Relaxed structures: Ru3Pt2Ni

Biaxial strain was applied to Ru3Pt2Ni in the (100) plane. Positive strain is tensile. Indices refer to the conventional cell of the ordered crystal (P4/mmm). The atoms and the rest of the lattice relaxed, so that the only stress is the imposed one.

Ru3Pt2Ni (P4/mmm), relaxed in r2SCAN (our DFT code):
{"group": "P4/mmm", "cell": {"a": 2.686, "c": 11.298}, "sites": [["Ni", "1c", 0.5, 0.5, 0], ["Pt", "2h", 0.5, 0.5, 0.3255], ["Ru", "1b", 0, 0, 0.5], ["Ru", "2g", 0, 0, 0.1488]]}

Ru3Pt2Ni (P4/mmm), relaxed in PBEsol (our DFT code):
{"group": "P4/mmm", "cell": {"a": 2.674, "c": 11.243}, "sites": [["Ni", "1c", 0.5, 0.5, 0], ["Pt", "2h", 0.5, 0.5, 0.3258], ["Ru", "1b", 0, 0, 0.5], ["Ru", "2g", 0, 0, 0.1501]]}

Ru3Pt2Ni (P4/mmm), relaxed in optB86b-vdW (VASP):
{"group": "P4/mmm", "cell": {"a": 2.692, "c": 11.314}, "sites": [["Ni", "1c", 0.5, 0.5, 0], ["Pt", "2h", 0.5, 0.5, 0.3257], ["Ru", "1b", 0, 0, 0.5], ["Ru", "2g", 0, 0, 0.1497]]}

Ru3Pt2Ni (P4/mmm), relaxed in mBEEF (VASP):
{"group": "P4/mmm", "cell": {"a": 2.658, "c": 11.204}, "sites": [["Ni", "1c", 0.5, 0.5, 0], ["Pt", "2h", 0.5, 0.5, 0.3263], ["Ru", "1b", 0, 0, 0.5], ["Ru", "2g", 0, 0, 0.1506]]}

Ru3Pt2Ni (P4/mmm), relaxed in HSE06 (our DFT code):
{"group": "P4/mmm", "cell": {"a": 2.671, "c": 11.246}, "sites": [["Ni", "1c", 0.5, 0.5, 0], ["Pt", "2h", 0.5, 0.5, 0.3253], ["Ru", "1b", 0, 0, 0.5], ["Ru", "2g", 0, 0, 0.1486]]}

Ru3Pt2Ni (P4/mmm), relaxed in LDA (SIESTA):
{"group": "P4/mmm", "cell": {"a": 2.658, "c": 11.164}, "sites": [["Ni", "1c", 0.5, 0.5, 0], ["Pt", "2h", 0.5, 0.5, 0.3255], ["Ru", "1b", 0, 0, 0.5], ["Ru", "2g", 0, 0, 0.1495]]}

Ru3Pt2Ni (P4/mmm), -0.75% biaxial strain in the (100) plane, relaxed in r2SCAN (our DFT code):
{"group": "Pmmm", "cell": {"a": 2.666, "b": 2.703, "c": 11.213}, "sites": [["Ni", "1f", 0.5, 0.5, 0], ["Pt", "2t", 0.5, 0.5, 0.3254], ["Ru", "1c", 0, 0, 0.5], ["Ru", "2q", 0, 0, 0.1485]]}

Ru3Pt2Ni (P4/mmm), -0.75% biaxial strain in the (100) plane, relaxed in PBEsol (our DFT code):
{"group": "Pmmm", "cell": {"a": 2.654, "b": 2.691, "c": 11.158}, "sites": [["Ni", "1f", 0.5, 0.5, 0], ["Pt", "2t", 0.5, 0.5, 0.3257], ["Ru", "1c", 0, 0, 0.5], ["Ru", "2q", 0, 0, 0.1498]]}

Ru3Pt2Ni (P4/mmm), -0.75% biaxial strain in the (100) plane, relaxed in optB86b-vdW (VASP):
{"group": "Pmmm", "cell": {"a": 2.672, "b": 2.71, "c": 11.229}, "sites": [["Ni", "1f", 0.5, 0.5, 0], ["Pt", "2t", 0.5, 0.5, 0.3255], ["Ru", "1c", 0, 0, 0.5], ["Ru", "2q", 0, 0, 0.1493]]}

Ru3Pt2Ni (P4/mmm), -0.75% biaxial strain in the (100) plane, relaxed in mBEEF (VASP):
{"group": "Pmmm", "cell": {"a": 2.638, "b": 2.676, "c": 11.12}, "sites": [["Ni", "1f", 0.5, 0.5, 0], ["Pt", "2t", 0.5, 0.5, 0.3261], ["Ru", "1c", 0, 0, 0.5], ["Ru", "2q", 0, 0, 0.1502]]}

Ru3Pt2Ni (P4/mmm), -0.75% biaxial strain in the (100) plane, relaxed in HSE06 (our DFT code):
{"group": "Pmmm", "cell": {"a": 2.651, "b": 2.689, "c": 11.162}, "sites": [["Ni", "1f", 0.5, 0.5, 0], ["Pt", "2t", 0.5, 0.5, 0.3251], ["Ru", "1c", 0, 0, 0.5], ["Ru", "2q", 0, 0, 0.1483]]}

Ru3Pt2Ni (P4/mmm), +0.75% biaxial strain in the (100) plane, relaxed in r2SCAN (our DFT code):
{"group": "Pmmm", "cell": {"a": 2.67, "b": 2.706, "c": 11.383}, "sites": [["Ni", "1f", 0.5, 0.5, 0], ["Pt", "2t", 0.5, 0.5, 0.3257], ["Ru", "1c", 0, 0, 0.5], ["Ru", "2q", 0, 0, 0.1492]]}

Ru3Pt2Ni (P4/mmm), +0.75% biaxial strain in the (100) plane, relaxed in PBEsol (our DFT code):
{"group": "Pmmm", "cell": {"a": 2.659, "b": 2.694, "c": 11.327}, "sites": [["Ni", "1f", 0.5, 0.5, 0], ["Pt", "2t", 0.5, 0.5, 0.326], ["Ru", "1c", 0, 0, 0.5], ["Ru", "2q", 0, 0, 0.1505]]}

Ru3Pt2Ni (P4/mmm), +0.75% biaxial strain in the (100) plane, relaxed in optB86b-vdW (VASP):
{"group": "Pmmm", "cell": {"a": 2.676, "b": 2.712, "c": 11.399}, "sites": [["Ni", "1f", 0.5, 0.5, 0], ["Pt", "2t", 0.5, 0.5, 0.3259], ["Ru", "1c", 0, 0, 0.5], ["Ru", "2q", 0, 0, 0.1501]]}

Ru3Pt2Ni (P4/mmm), +0.75% biaxial strain in the (100) plane, relaxed in mBEEF (VASP):
{"group": "Pmmm", "cell": {"a": 2.643, "b": 2.678, "c": 11.288}, "sites": [["Ni", "1f", 0.5, 0.5, 0], ["Pt", "2t", 0.5, 0.5, 0.3265], ["Ru", "1c", 0, 0, 0.5], ["Ru", "2q", 0, 0, 0.151]]}

Ru3Pt2Ni (P4/mmm), +0.75% biaxial strain in the (100) plane, relaxed in HSE06 (our DFT code):
{"group": "Pmmm", "cell": {"a": 2.654, "b": 2.691, "c": 11.331}, "sites": [["Ni", "1f", 0.5, 0.5, 0], ["Pt", "2t", 0.5, 0.5, 0.3255], ["Ru", "1c", 0, 0, 0.5], ["Ru", "2q", 0, 0, 0.149]]}

Ru3Pt2Ni (P4/mmm), +1.5% biaxial strain in the (100) plane, relaxed in r2SCAN (our DFT code):
{"group": "Pmmm", "cell": {"a": 2.655, "b": 2.726, "c": 11.468}, "sites": [["Ni", "1f", 0.5, 0.5, 0], ["Pt", "2t", 0.5, 0.5, 0.3259], ["Ru", "1c", 0, 0, 0.5], ["Ru", "2q", 0, 0, 0.1496]]}

Ru3Pt2Ni (P4/mmm), +1.5% biaxial strain in the (100) plane, relaxed in PBEsol (our DFT code):
{"group": "Pmmm", "cell": {"a": 2.644, "b": 2.714, "c": 11.411}, "sites": [["Ni", "1f", 0.5, 0.5, 0], ["Pt", "2t", 0.5, 0.5, 0.3262], ["Ru", "1c", 0, 0, 0.5], ["Ru", "2q", 0, 0, 0.1509]]}

Ru3Pt2Ni (P4/mmm), +1.5% biaxial strain in the (100) plane, relaxed in optB86b-vdW (VASP):
{"group": "Pmmm", "cell": {"a": 2.661, "b": 2.733, "c": 11.484}, "sites": [["Ni", "1f", 0.5, 0.5, 0], ["Pt", "2t", 0.5, 0.5, 0.326], ["Ru", "1c", 0, 0, 0.5], ["Ru", "2q", 0, 0, 0.1504]]}

Ru3Pt2Ni (P4/mmm), +1.5% biaxial strain in the (100) plane, relaxed in mBEEF (VASP):
{"group": "Pmmm", "cell": {"a": 2.629, "b": 2.698, "c": 11.372}, "sites": [["Ni", "1f", 0.5, 0.5, 0], ["Pt", "2t", 0.5, 0.5, 0.3267], ["Ru", "1c", 0, 0, 0.5], ["Ru", "2q", 0, 0, 0.1515]]}

Ru3Pt2Ni (P4/mmm), +1.5% biaxial strain in the (100) plane, relaxed in HSE06 (our DFT code):
{"group": "Pmmm", "cell": {"a": 2.638, "b": 2.711, "c": 11.415}, "sites": [["Ni", "1f", 0.5, 0.5, 0], ["Pt", "2t", 0.5, 0.5, 0.3257], ["Ru", "1c", 0, 0, 0.5], ["Ru", "2q", 0, 0, 0.1495]]}

Ru3Pt2Ni (P4/mmm), +1.5% biaxial strain in the (100) plane, relaxed in LDA (SIESTA):
{"group": "Pmmm", "cell": {"a": 2.629, "b": 2.698, "c": 11.332}, "sites": [["Ni", "1f", 0.5, 0.5, 0], ["Pt", "2t", 0.5, 0.5, 0.3258], ["Ru", "1c", 0, 0, 0.5], ["Ru", "2q", 0, 0, 0.1501]]}

Ru3Pt2Ni (P4/mmm), +1.5% biaxial strain in the (100) plane, other dimensions held, relaxed in r2SCAN (our DFT code):
{"group": "Pmmm", "cell": {"a": 2.686, "b": 2.726, "c": 11.468}, "sites": [["Ni", "1f", 0.5, 0.5, 0], ["Pt", "2t", 0.5, 0.5, 0.3259], ["Ru", "1c", 0, 0, 0.5], ["Ru", "2q", 0, 0, 0.1494]]}

Ru3Pt2Ni (P4/mmm), +1.5% biaxial strain in the (100) plane, other dimensions held, relaxed in PBEsol (our DFT code):
{"group": "Pmmm", "cell": {"a": 2.674, "b": 2.714, "c": 11.411}, "sites": [["Ni", "1f", 0.5, 0.5, 0], ["Pt", "2t", 0.5, 0.5, 0.3262], ["Ru", "1c", 0, 0, 0.5], ["Ru", "2q", 0, 0, 0.1508]]}

Ru3Pt2Ni (P4/mmm), +1.5% biaxial strain in the (100) plane, other dimensions held, relaxed in optB86b-vdW (VASP):
{"group": "Pmmm", "cell": {"a": 2.692, "b": 2.733, "c": 11.484}, "sites": [["Ni", "1f", 0.5, 0.5, 0], ["Pt", "2t", 0.5, 0.5, 0.326], ["Ru", "1c", 0, 0, 0.5], ["Ru", "2q", 0, 0, 0.1504]]}

Ru3Pt2Ni (P4/mmm), +1.5% biaxial strain in the (100) plane, other dimensions held, relaxed in mBEEF (VASP):
{"group": "Pmmm", "cell": {"a": 2.658, "b": 2.698, "c": 11.372}, "sites": [["Ni", "1f", 0.5, 0.5, 0], ["Pt", "2t", 0.5, 0.5, 0.3267], ["Ru", "1c", 0, 0, 0.5], ["Ru", "2q", 0, 0, 0.1514]]}

Ru3Pt2Ni (P4/mmm), +1.5% biaxial strain in the (100) plane, other dimensions held, relaxed in HSE06 (our DFT code):
{"group": "Pmmm", "cell": {"a": 2.671, "b": 2.711, "c": 11.415}, "sites": [["Ni", "1f", 0.5, 0.5, 0], ["Pt", "2t", 0.5, 0.5, 0.3257], ["Ru", "1c", 0, 0, 0.5], ["Ru", "2q", 0, 0, 0.1492]]}
